Relaxed structures: Mg2Pt9Ag

In Mg2Pt9Ag, one Mg atom in 8 was replaced by In, Sn or Au. All runs used one cell of 48 atoms, in which the atoms and the lattice relaxed.

Mg2Pt9Ag (P4/mmm), relaxed in r2SCAN:
{"group": "P4/mmm", "cell": {"a": 3.937, "c": 11.858}, "sites": [["Ag", "1a", 0, 0, 0], ["Mg", "2g", 0, 0, 0.3342], ["Pt", "1c", 0.5, 0.5, 0], ["Pt", "2e", 0, 0.5, 0.5], ["Pt", "2h", 0.5, 0.5, 0.3353], ["Pt", "4i", 0, 0.5, 0.1706]]}

Mg2Pt9Ag (P4/mmm), relaxed in PBEsol:
{"group": "P4/mmm", "cell": {"a": 3.915, "c": 11.796}, "sites": [["Ag", "1a", 0, 0, 0], ["Mg", "2g", 0, 0, 0.3342], ["Pt", "1c", 0.5, 0.5, 0], ["Pt", "2e", 0, 0.5, 0.5], ["Pt", "2h", 0.5, 0.5, 0.335], ["Pt", "4i", 0, 0.5, 0.1698]]}

Mg2Pt9Ag (P4/mmm), relaxed in HSE06:
{"group": "P4/mmm", "cell": {"a": 3.928, "c": 11.836}, "sites": [["Ag", "1a", 0, 0, 0], ["Mg", "2g", 0, 0, 0.3343], ["Pt", "1c", 0.5, 0.5, 0], ["Pt", "2e", 0, 0.5, 0.5], ["Pt", "2h", 0.5, 0.5, 0.3355], ["Pt", "4i", 0, 0.5, 0.1708]]}

In substituting for Mg in Mg2Pt9Ag (P4/mmm), 1 in 8, relaxed in r2SCAN:
{"group": "I4mm", "cell": {"a": 7.892, "c": 23.74}, "sites": [["Ag", "2a", 0, 0, 0.4996], ["Ag", "2a", 0, 0, 0.9998], ["Ag", "4b", 0, 0.5, 0.4997], ["In", "2a", 0, 0, 0.1668], ["Mg", "2a", 0, 0, 0.3329], ["Mg", "2a", 0, 0, 0.6673], ["Mg", "2a", 0, 0, 0.8335], ["Mg", "4b", 0, 0.5, 0.1671], ["Mg", "4b", 0, 0.5, 0.3331], ["Pt", "8c", 0.2472, 0.2472, 0.6677], ["Pt", "8c", 0.2496, 0.2496, 0.4996], ["Pt", "8c", 0.2496, 0.2496, 0.8327], ["Pt", "8d", 0, 0.2491, 0.5848], ["Pt", "8d", 0, 0.2492, 0.7506], ["Pt", "8d", 0, 0.2499, 0.4146], ["Pt", "8d", 0, 0.2503, 0.9148], ["Pt", "8d", 0, 0.2522, 0.2507], ["Pt", "8d", 0, 0.2526, 0.0845]]}

In substituting for Mg in Mg2Pt9Ag (P4/mmm), 1 in 8, relaxed in PBEsol:
{"group": "I4mm", "cell": {"a": 7.848, "c": 23.613}, "sites": [["Ag", "2a", 0, 0, 0.4996], ["Ag", "2a", 0, 0, 0.9998], ["Ag", "4b", 0, 0.5, 0.4997], ["In", "2a", 0, 0, 0.1668], ["Mg", "2a", 0, 0, 0.3329], ["Mg", "2a", 0, 0, 0.6673], ["Mg", "2a", 0, 0, 0.8335], ["Mg", "4b", 0, 0.5, 0.1671], ["Mg", "4b", 0, 0.5, 0.3332], ["Pt", "8c", 0.2473, 0.2473, 0.6675], ["Pt", "8c", 0.2496, 0.2496, 0.4996], ["Pt", "8c", 0.2497, 0.2497, 0.8328], ["Pt", "8d", 0, 0.2491, 0.5844], ["Pt", "8d", 0, 0.2492, 0.7506], ["Pt", "8d", 0, 0.25, 0.415], ["Pt", "8d", 0, 0.2503, 0.9152], ["Pt", "8d", 0, 0.2521, 0.2506], ["Pt", "8d", 0, 0.2523, 0.0841]]}

In substituting for Mg in Mg2Pt9Ag (P4/mmm), 1 in 8, relaxed in HSE06:
{"group": "I4mm", "cell": {"a": 7.876, "c": 23.682}, "sites": [["Ag", "2a", 0, 0, 0.4995], ["Ag", "2a", 0, 0, 0.9998], ["Ag", "4b", 0, 0.5, 0.4998], ["In", "2a", 0, 0, 0.1669], ["Mg", "2a", 0, 0, 0.3327], ["Mg", "2a", 0, 0, 0.6673], ["Mg", "2a", 0, 0, 0.8336], ["Mg", "4b", 0, 0.5, 0.1672], ["Mg", "4b", 0, 0.5, 0.333], ["Pt", "8c", 0.2471, 0.2471, 0.6678], ["Pt", "8c", 0.2495, 0.2495, 0.4996], ["Pt", "8c", 0.2496, 0.2496, 0.8326], ["Pt", "8d", 0, 0.2489, 0.7507], ["Pt", "8d", 0, 0.249, 0.5849], ["Pt", "8d", 0, 0.25, 0.4144], ["Pt", "8d", 0, 0.2505, 0.9147], ["Pt", "8d", 0, 0.2523, 0.2506], ["Pt", "8d", 0, 0.2523, 0.0847]]}

Sn substituting for Mg in Mg2Pt9Ag (P4/mmm), 1 in 8, relaxed in r2SCAN:
{"group": "I4mm", "cell": {"a": 7.894, "c": 23.741}, "sites": [["Ag", "2a", 0, 0, 0.4994], ["Ag", "2a", 0, 0, 0.9995], ["Ag", "4b", 0, 0.5, 0.4998], ["Mg", "2a", 0, 0, 0.3333], ["Mg", "2a", 0, 0, 0.6673], ["Mg", "2a", 0, 0, 0.8336], ["Mg", "4b", 0, 0.5, 0.1672], ["Mg", "4b", 0, 0.5, 0.333], ["Pt", "8c", 0.2469, 0.2469, 0.6678], ["Pt", "8c", 0.2496, 0.2496, 0.4996], ["Pt", "8c", 0.2498, 0.2498, 0.8326], ["Pt", "8d", 0, 0.2489, 0.5848], ["Pt", "8d", 0, 0.2489, 0.7507], ["Pt", "8d", 0, 0.2502, 0.4147], ["Pt", "8d", 0, 0.2505, 0.9148], ["Pt", "8d", 0, 0.2519, 0.2505], ["Pt", "8d", 0, 0.2522, 0.0848], ["Sn", "2a", 0, 0, 0.1664]]}

Sn substituting for Mg in Mg2Pt9Ag (P4/mmm), 1 in 8, relaxed in PBEsol:
{"group": "I4mm", "cell": {"a": 7.849, "c": 23.622}, "sites": [["Ag", "2a", 0, 0, 0.4994], ["Ag", "2a", 0, 0, 0.9995], ["Ag", "4b", 0, 0.5, 0.4998], ["Mg", "2a", 0, 0, 0.3333], ["Mg", "2a", 0, 0, 0.6673], ["Mg", "2a", 0, 0, 0.8336], ["Mg", "4b", 0, 0.5, 0.1671], ["Mg", "4b", 0, 0.5, 0.3331], ["Pt", "8c", 0.247, 0.247, 0.6676], ["Pt", "8c", 0.2496, 0.2496, 0.4996], ["Pt", "8c", 0.2498, 0.2498, 0.8328], ["Pt", "8d", 0, 0.2489, 0.5844], ["Pt", "8d", 0, 0.249, 0.7507], ["Pt", "8d", 0, 0.2502, 0.4151], ["Pt", "8d", 0, 0.2504, 0.9151], ["Pt", "8d", 0, 0.2519, 0.2506], ["Pt", "8d", 0, 0.2521, 0.0843], ["Sn", "2a", 0, 0, 0.1665]]}

Sn substituting for Mg in Mg2Pt9Ag (P4/mmm), 1 in 8, relaxed in HSE06:
{"group": "I4mm", "cell": {"a": 7.878, "c": 23.683}, "sites": [["Ag", "2a", 0, 0, 0.4993], ["Ag", "2a", 0, 0, 0.9995], ["Ag", "4b", 0, 0.5, 0.5], ["Mg", "2a", 0, 0, 0.3332], ["Mg", "2a", 0, 0, 0.6673], ["Mg", "2a", 0, 0, 0.8337], ["Mg", "4b", 0, 0.5, 0.1672], ["Mg", "4b", 0, 0.5, 0.3328], ["Pt", "8c", 0.2468, 0.2468, 0.6679], ["Pt", "8c", 0.2495, 0.2495, 0.4996], ["Pt", "8c", 0.2498, 0.2498, 0.8325], ["Pt", "8d", 0, 0.2487, 0.7508], ["Pt", "8d", 0, 0.2488, 0.5848], ["Pt", "8d", 0, 0.2503, 0.4145], ["Pt", "8d", 0, 0.2507, 0.9146], ["Pt", "8d", 0, 0.2518, 0.2504], ["Pt", "8d", 0, 0.2518, 0.085], ["Sn", "2a", 0, 0, 0.1665]]}

Au substituting for Mg in Mg2Pt9Ag (P4/mmm), 1 in 8, relaxed in r2SCAN:
{"group": "I4mm", "cell": {"a": 7.886, "c": 23.73}, "sites": [["Ag", "2a", 0, 0, 0.0001], ["Ag", "2a", 0, 0, 0.4996], ["Ag", "4b", 0, 0.5, 0], ["Au", "2a", 0, 0, 0.1665], ["Mg", "2a", 0, 0, 0.3331], ["Mg", "2a", 0, 0, 0.6672], ["Mg", "2a", 0, 0, 0.8336], ["Mg", "4b", 0, 0.5, 0.1671], ["Mg", "4b", 0, 0.5, 0.3329], ["Pt", "8c", 0.2477, 0.2477, 0.6678], ["Pt", "8c", 0.2496, 0.2496, 0.8326], ["Pt", "8c", 0.2497, 0.2497, 0.4995], ["Pt", "8d", 0, 0.249, 0.585], ["Pt", "8d", 0, 0.2492, 0.7506], ["Pt", "8d", 0, 0.2501, 0.4146], ["Pt", "8d", 0, 0.2504, 0.9148], ["Pt", "8d", 0, 0.2517, 0.2505], ["Pt", "8d", 0, 0.2528, 0.0845]]}

Au substituting for Mg in Mg2Pt9Ag (P4/mmm), 1 in 8, relaxed in PBEsol:
{"group": "I4mm", "cell": {"a": 7.839, "c": 23.609}, "sites": [["Ag", "2a", 0, 0, 0], ["Ag", "2a", 0, 0, 0.4996], ["Ag", "4b", 0, 0.5, 0.0001], ["Au", "2a", 0, 0, 0.1664], ["Mg", "2a", 0, 0, 0.3332], ["Mg", "2a", 0, 0, 0.6672], ["Mg", "2a", 0, 0, 0.8336], ["Mg", "4b", 0, 0.5, 0.167], ["Mg", "4b", 0, 0.5, 0.3329], ["Pt", "8c", 0.2481, 0.2481, 0.6675], ["Pt", "8c", 0.2496, 0.2496, 0.8328], ["Pt", "8c", 0.2497, 0.2497, 0.4996], ["Pt", "8d", 0, 0.249, 0.5847], ["Pt", "8d", 0, 0.2494, 0.7505], ["Pt", "8d", 0, 0.2501, 0.415], ["Pt", "8d", 0, 0.2505, 0.9152], ["Pt", "8d", 0, 0.2512, 0.2503], ["Pt", "8d", 0, 0.2523, 0.0842]]}

Au substituting for Mg in Mg2Pt9Ag (P4/mmm), 1 in 8, relaxed in HSE06:
{"group": "I4mm", "cell": {"a": 7.867, "c": 23.692}, "sites": [["Ag", "2a", 0, 0, 0.0002], ["Ag", "2a", 0, 0, 0.4996], ["Ag", "4b", 0, 0.5, 0], ["Au", "2a", 0, 0, 0.1667], ["Mg", "2a", 0, 0, 0.333], ["Mg", "2a", 0, 0, 0.6671], ["Mg", "2a", 0, 0, 0.8337], ["Mg", "4b", 0, 0.5, 0.1671], ["Mg", "4b", 0, 0.5, 0.3329], ["Pt", "8c", 0.2476, 0.2476, 0.6679], ["Pt", "8c", 0.2496, 0.2496, 0.8326], ["Pt", "8c", 0.2497, 0.2497, 0.4995], ["Pt", "8d", 0, 0.2489, 0.5851], ["Pt", "8d", 0, 0.249, 0.7506], ["Pt", "8d", 0, 0.2501, 0.4144], ["Pt", "8d", 0, 0.2505, 0.9148], ["Pt", "8d", 0, 0.252, 0.2505], ["Pt", "8d", 0, 0.2528, 0.0846]]}
